Relaxed structures: Ru

One point defect at a time was put into pure Ru: Ru vacancy; C interstitial. The perfect cell has 36 atoms. Its lattice was held, and the atoms relaxed.

A neutral C interstitial in Ru (P63/mmc), 36-atom cell, relaxed in PBEsol:
{"group": "P-3m1", "cell": {"a": 8.07, "c": 8.502}, "sites": [["C", "1a", 0, 0, 0], ["Ru", "6i", 0.1108, 0.5554, 0.3752], ["Ru", "6i", 0.1118, 0.2237, 0.3768], ["Ru", "6i", 0.1119, 0.556, 0.875], ["Ru", "6i", 0.1175, 0.2351, 0.8697], ["Ru", "6i", 0.2233, 0.4466, 0.6215], ["Ru", "6i", 0.2241, 0.4482, 0.127]]}
